Relaxed structures: Ga2Al3P3As2

In Ga2Al3P3As2, every P atom was replaced by N or Sb. Each began in the structure of Ga2Al3P3As2, and the atoms and the lattice relaxed within its symmetry.

Ga2Al3P3As2 (Imm2), relaxed in TM (VASP):
{"group": "Imm2", "cell": {"a": 3.906, "b": 19.554, "c": 5.523}, "sites": [["Al", "2a", 0, 0, 0.0108], ["Al", "4d", 0, 0.3996, 0.9912], ["As", "4d", 0, 0.1011, 0.752], ["Ga", "4d", 0, 0.2038, 0.0024], ["P", "2b", 0, 0.5, 0.7527], ["P", "4d", 0, 0.3002, 0.7476]]}

Ga2Al3N3As2 (Imm2), relaxed in PBEsol (our DFT code):
{"group": "Imm2", "cell": {"a": 3.452, "b": 17.35, "c": 4.919}, "sites": [["Al", "2a", 0, 0, 0.9439], ["Al", "4d", 0, 0.4, 0.0779], ["As", "4d", 0, 0.1062, 0.2473], ["Ga", "4d", 0, 0.2175, 0.9586], ["N", "2b", 0, 0.5, 0.255], ["N", "4d", 0, 0.2989, 0.2418]]}

Ga2Al3N3As2 (Imm2), relaxed in TM (VASP):
{"group": "Imm2", "cell": {"a": 3.464, "b": 17.305, "c": 4.907}, "sites": [["Al", "2b", 0, 0.5, 0.0555], ["Al", "4d", 0, 0.0995, 0.9231], ["As", "4d", 0, 0.3937, 0.7513], ["Ga", "4d", 0, 0.2824, 0.0426], ["N", "2a", 0, 0, 0.7436], ["N", "4d", 0, 0.2003, 0.7585]]}

Ga2Al3Sb3As2 (Imm2), relaxed in PBEsol (our DFT code):
{"group": "Imm2", "cell": {"a": 4.208, "b": 21.007, "c": 5.946}, "sites": [["Al", "2b", 0, 0.5, 0.0156], ["Al", "4d", 0, 0.1006, 0.9783], ["As", "4d", 0, 0.4028, 0.2515], ["Ga", "4d", 0, 0.307, 0.0127], ["Sb", "2a", 0, 0, 0.2481], ["Sb", "4d", 0, 0.2007, 0.2507]]}

Ga2Al3Sb3As2 (Imm2), relaxed in TM (VASP):
{"group": "Imm2", "cell": {"a": 4.192, "b": 20.954, "c": 5.935}, "sites": [["Al", "2a", 0, 0, 0.0154], ["Al", "4d", 0, 0.3991, 0.978], ["As", "4d", 0, 0.0966, 0.2524], ["Ga", "4d", 0, 0.192, 0.0132], ["Sb", "2b", 0, 0.5, 0.2474], ["Sb", "4d", 0, 0.2989, 0.2501]]}
